Computed properties of Cs2SnGeCl6 (P4/m)

This crystal was built from Cs2SnGeI6 (P4/m; itself made from CsSnI3 by substitution) by replacing I by Cl.

VASP relaxed the cell in PBEsol, with PBE PAW potentials (Cl, Ge_d, Sn_d, Cs_sv), a 500 eV cutoff, Gaussian smearing of 0.02 eV. That geometry also served for the hybrid PBE0@PBE (GPAW) and r2SCAN (VASP). A copy was also relaxed with the machine-learned potential MACE-MPA-0.

Computing times, on virtual CPUs of a shared server
Method | k-points | One run
PBEsol (VASP) | 3×3×4 | not given
r2SCAN (VASP) | 3×3×4 | not given
PBE0@PBE (GPAW) | 2×2×2 | 80 s on 2 CPUs
MACE-MPA-0 | n/a | under 1 s on 1 CPU
One run is the wall time to compute the 10-atom cell from scratch, at fixed geometry with those k-points, plus any analysis of its bands, orbitals and charges, which differs between methods.

A machine-learned potential finds that this structure, once disturbed, distorts and gains at least 21 meV per atom.

Tetragonal, P4/m (No. 83), with a = 7.570 Å, c = 5.405 Å
Ge 1b (0, 0, 1/2)
Sn 1d (1/2, 1/2, 1/2)
Cl 4k (0.228, 0.257, 1/2), 1c (1/2, 1/2, 0), 1a (0, 0, 0)
Cs 2e (0, 1/2, 0)

Sn has 6 Cl at 2.70 to 2.76 Å; Ge has 6 Cl at 2.60 to 2.70 Å.

Property | Method and value
Band gap (eV) | PBEsol gives 0.50, PBE0@PBE gives 1.88, r2SCAN gives 0.72
Formation energy (eV/atom) | PBEsol gives −1.431, MACE-MPA-0 gives −1.505
Volume per atom (Å³) | PBEsol gives 30.98, MACE-MPA-0 gives 33.20
Harmonic-mean electron mass (m_e) | PBEsol gives 0.140
Harmonic-mean hole mass (m_e) | PBEsol gives 0.06

In PBEsol the gap is direct; the valence edge is mainly Cl p and Sn s; the conduction edge is mainly Ge p and Sn p.

At 0 K, MACE-MPA-0 finds it unstable, with imaginary vibration at the zone centre (down to 163i cm⁻¹).